Hexagonal Ag4MgGe from first principles

This crystal was built from Cu4InGe (P-6m2; itself made from Ni2In by substitution) by replacing Cu by Li, then replacing Li by Co, then replacing In by Mg, then replacing Co by Ag.

How was it computed?
GPAW relaxed the cell in PBE, with GPAW's PBE PAW data sets, plane waves to 650 eV, Gaussian smearing of 0.1 eV. A copy was also relaxed with the machine-learned potential SevenNet-l3i5.

Computing times, on virtual CPUs of a shared server
Method | k-points | One run
PBE (GPAW) | 11×11×8 | 95 s on 6 CPUs
SevenNet-l3i5 | n/a | under 1 s on 1 CPU
One run is the wall time to compute the 6-atom cell from scratch, at fixed geometry with those k-points, plus any analysis of its bands, orbitals and charges, which differs between methods.

A machine-learned potential finds that this structure, once disturbed, distorts and gains at least 39 meV per atom. The density of states is a broadened average over interpolated bands, and can be 20% or more from the value at the Fermi level itself.

Where are the atoms?
The crystal is hexagonal (P-6m2). Its primitive cell in extended XYZ format, in Å:
6
Lattice="4.6724 0 0 -2.3362 4.0464 0 0 0 5.7518" pbc="T T T"
Ag 0 0 1.461
Ag 0 0 4.291
Ag 2.336 1.349 2.876
Ag 0 2.698 0
Ge 2.336 1.349 0
Mg 0 2.698 2.876

What is known of its stability?
At 0 K, SevenNet-l3i5 finds it unstable, with imaginary vibration at the zone centre (down to 57i cm⁻¹).

What does the calculation predict?
Property | PBE | SevenNet-l3i5
Formation energy (eV/atom) | −0.024 | −0.008
Volume per atom (Å³) | 18.12 | 18.37
Density of states at E_F (states/eV per atom) | 0.28 | n/a

It has no band gap in PBE.